Relaxed structures: Sn3Ge2SiN8

One point defect at a time was put into Sn3Ge2SiN8: N vacancy (site 6 of 6); Si-on-Sn antisite (4-fold site); Ge-on-Sn antisite (4-fold site). The perfect cell has 28 atoms. Its lattice was held, and the atoms relaxed.

Sn3Ge2SiN8 (Cm), relaxed in r2SCAN:
{"group": "Cm", "cell": {"a": 10.463, "b": 6.111, "c": 6.04, "beta": 125.15}, "sites": [["Ge", "2a", 0.2424, 0, 0.7406], ["Ge", "2a", 0.3739, 0.5, 0.1274], ["N", "2a", 0.1052, 0, 0.8558], ["N", "2a", 0.1115, 0, 0.3579], ["N", "2a", 0.1466, 0.5, 0.9123], ["N", "2a", 0.1531, 0.5, 0.3915], ["N", "4b", 0.3727, 0.2856, 0.3812], ["N", "4b", 0.373, 0.2723, 0.8656], ["Si", "2a", 0.3731, 0.5, 0.6168], ["Sn", "2a", 0.0045, 0.5, 0.5056], ["Sn", "4b", 0.1241, 0.2497, 0.1243]]}

Sn3Ge2SiN8 (Cm), relaxed in PBEsol:
{"group": "Cm", "cell": {"a": 10.472, "b": 6.112, "c": 6.044, "beta": 125.12}, "sites": [["Ge", "2a", 0.2427, 0, 0.7407], ["Ge", "2a", 0.3742, 0.5, 0.1275], ["N", "2a", 0.1047, 0, 0.8548], ["N", "2a", 0.1112, 0, 0.3577], ["N", "2a", 0.1468, 0.5, 0.9122], ["N", "2a", 0.1532, 0.5, 0.3921], ["N", "4b", 0.3728, 0.273, 0.8646], ["N", "4b", 0.3728, 0.2859, 0.3817], ["Si", "2a", 0.3734, 0.5, 0.6181], ["Sn", "2a", 0.0042, 0.5, 0.5054], ["Sn", "4b", 0.1242, 0.2497, 0.1243]]}

Sn3Ge2SiN8 (Cm), relaxed in r2SCAN+D3(BJ):
{"group": "Cm", "cell": {"a": 10.432, "b": 6.091, "c": 6.02, "beta": 125.14}, "sites": [["Ge", "2a", 0.2426, 0, 0.7408], ["Ge", "2a", 0.374, 0.5, 0.1273], ["N", "2a", 0.1053, 0, 0.8556], ["N", "2a", 0.1115, 0, 0.3581], ["N", "2a", 0.1467, 0.5, 0.912], ["N", "2a", 0.1531, 0.5, 0.3918], ["N", "4b", 0.3728, 0.272, 0.8654], ["N", "4b", 0.3728, 0.2855, 0.3813], ["Si", "2a", 0.3732, 0.5, 0.617], ["Sn", "2a", 0.0043, 0.5, 0.5053], ["Sn", "4b", 0.1241, 0.2497, 0.1243]]}

A neutral N vacancy (site 6 of 6) in Sn3Ge2SiN8 (Cm), 28-atom cell, relaxed in r2SCAN:
27
Lattice="1.7488 -3.0553 4.9402 1.7488 3.0553 4.9402 -10.4626 0 -0.0106" pbc="T T T"
N -7.018 0 0.475
N -1.644 0 0.719
Ge -3.457 0 1.274
Si -0.042 0 1.849
Sn -6.98 0 2.485
N -0.823 -1.321 3.022
N -8.957 0 2.951
N -0.823 1.321 3.022
N -6.097 -1.773 3.088
N -6.097 1.773 3.088
N -3.4 0 3.166
Sn 0.9 -1.579 4.265
Sn -4.332 -1.523 4.327
Ge -1.702 0 4.32
Sn -4.332 1.523 4.327
Sn 0.9 1.579 4.265
N -0.042 0 5.313
N -7.869 -1.701 5.546
N -7.869 1.701 5.546
N -2.612 -1.393 5.606
N -5.057 0 5.642
N -2.612 1.393 5.606
Ge -6.945 0 6.317
Si -3.528 0 6.833
Sn -0.037 0 7.326
N -1.985 0 7.936
Ge -5.153 0 9.41

A neutral N vacancy (site 6 of 6) in Sn3Ge2SiN8 (Cm), 28-atom cell, relaxed in PBEsol:
27
Lattice="1.7523 -3.0558 4.9463 1.7523 3.0558 4.9463 -10.4724 0 -0.0147" pbc="T T T"
N -7.024 0 0.475
N -1.646 0 0.717
Ge -3.464 0 1.272
Si -0.039 0 1.84
Sn -6.981 0 2.488
N -8.964 0 2.944
N -0.822 -1.319 3.02
N -0.822 1.319 3.02
N -6.102 -1.777 3.088
N -6.102 1.777 3.088
N -3.398 0 3.169
Sn 0.903 -1.578 4.266
Sn -4.336 -1.522 4.331
Ge -1.705 0 4.323
Sn -4.336 1.522 4.331
Sn 0.903 1.578 4.266
N -0.04 0 5.315
N -7.877 -1.704 5.555
N -2.615 -1.387 5.618
N -2.615 1.387 5.618
N -7.877 1.704 5.555
N -5.06 0 5.653
Ge -6.951 0 6.338
Si -3.523 0 6.831
Sn -0.032 0 7.332
N -1.983 0 7.942
Ge -5.154 0 9.417

A neutral N vacancy (site 6 of 6) in Sn3Ge2SiN8 (Cm), 28-atom cell, relaxed in r2SCAN+D3(BJ):
27
Lattice="1.7445 -3.0453 4.925 1.7445 3.0453 4.925 -10.4316 0 -0.0124" pbc="T T T"
N -6.999 0 0.472
N -1.638 0 0.717
Ge -3.447 0 1.267
Si -0.042 0 1.843
Sn -6.958 0 2.475
N -8.929 0 2.938
N -0.821 -1.318 3.013
N -0.821 1.318 3.013
N -6.08 -1.766 3.077
N -6.08 1.766 3.077
N -3.388 0 3.154
Sn 0.902 -1.576 4.248
Sn 0.902 1.576 4.248
Sn -4.32 -1.517 4.312
Ge -1.695 0 4.306
Sn -4.32 1.517 4.312
N -0.039 0 5.295
N -7.843 -1.691 5.532
N -7.843 1.691 5.532
N -2.603 -1.39 5.588
N -5.045 0 5.626
N -2.603 1.39 5.588
Ge -6.927 0 6.3
Si -3.516 0 6.809
Sn -0.034 0 7.302
N -1.978 0 7.909
Ge -5.14 0 9.377

A neutral Ge-on-Sn antisite (4-fold site) in Sn3Ge2SiN8 (Cm), 28-atom cell, relaxed in r2SCAN:
28
Lattice="1.7488 -3.0553 4.9402 1.7488 3.0553 4.9402 -10.4626 0 -0.0106" pbc="T T T"
N -7.06 0 0.42
N -1.603 0 0.723
Ge -3.434 0 1.289
Si -0.03 0 1.87
Sn -7.006 0 2.437
N -6.03 -1.752 3.042
N -0.875 -1.393 3.042
N -8.994 0 3.002
N -0.875 1.393 3.042
N -6.03 1.752 3.042
N -3.401 0 3.172
Sn -4.326 -1.533 4.311
Sn 0.853 -1.535 4.332
Ge -1.735 0 4.327
Sn -4.326 1.533 4.311
Sn 0.853 1.535 4.332
N -0.084 0 5.473
N -7.855 -1.669 5.58
N -2.621 -1.383 5.612
N -5.083 0 5.633
N -2.621 1.383 5.612
N -7.855 1.669 5.58
Ge -6.925 0 6.209
Si -3.46 0 6.809
Ge -0.048 0 7.358
N -1.845 0 7.924
N -6.882 0 8.104
Ge -5.203 0 9.236

A neutral Ge-on-Sn antisite (4-fold site) in Sn3Ge2SiN8 (Cm), 28-atom cell, relaxed in PBEsol:
28
Lattice="1.7523 -3.0558 4.9463 1.7523 3.0558 4.9463 -10.4724 0 -0.0147" pbc="T T T"
N -7.068 0 0.419
N -1.604 0 0.726
Ge -3.44 0 1.287
Si -0.029 0 1.869
Sn -7.009 0 2.439
N -6.034 -1.754 3.042
N -0.873 -1.391 3.04
N -9 0 2.998
N -0.873 1.391 3.04
N -6.034 1.754 3.042
N -3.4 0 3.175
Sn -4.329 -1.533 4.314
Sn 0.856 -1.536 4.336
Ge -1.734 0 4.329
Sn -4.329 1.533 4.314
Sn 0.856 1.536 4.336
N -0.083 0 5.477
N -7.862 -1.673 5.588
N -2.622 -1.381 5.621
N -5.082 0 5.643
N -2.622 1.381 5.621
N -7.862 1.673 5.588
Ge -6.93 0 6.212
Si -3.459 0 6.812
Ge -0.042 0 7.367
N -1.847 0 7.928
N -6.883 0 8.111
Ge -5.207 0 9.246

A neutral Ge-on-Sn antisite (4-fold site) in Sn3Ge2SiN8 (Cm), 28-atom cell, relaxed in r2SCAN+D3(BJ):
28
Lattice="1.7445 -3.0453 4.925 1.7445 3.0453 4.925 -10.4316 0 -0.0124" pbc="T T T"
N -7.04 0 0.42
N -1.599 0 0.721
Ge -3.425 0 1.283
Si -0.03 0 1.863
Sn -6.984 0 2.43
N -6.012 -1.746 3.032
N -0.873 -1.39 3.031
N -8.966 0 2.989
N -0.873 1.39 3.031
N -6.012 1.746 3.032
N -3.389 0 3.161
Sn -4.312 -1.528 4.297
Sn 0.851 -1.531 4.318
Ge -1.729 0 4.313
Sn -4.312 1.528 4.297
Sn 0.851 1.531 4.318
N -0.083 0 5.456
N -7.83 -1.662 5.561
N -2.611 -1.38 5.595
N -5.067 0 5.616
N -2.611 1.38 5.595
N -7.83 1.662 5.561
Ge -6.904 0 6.186
Si -3.448 0 6.787
Ge -0.044 0 7.336
N -1.837 0 7.898
N -6.86 0 8.076
Ge -5.187 0 9.207
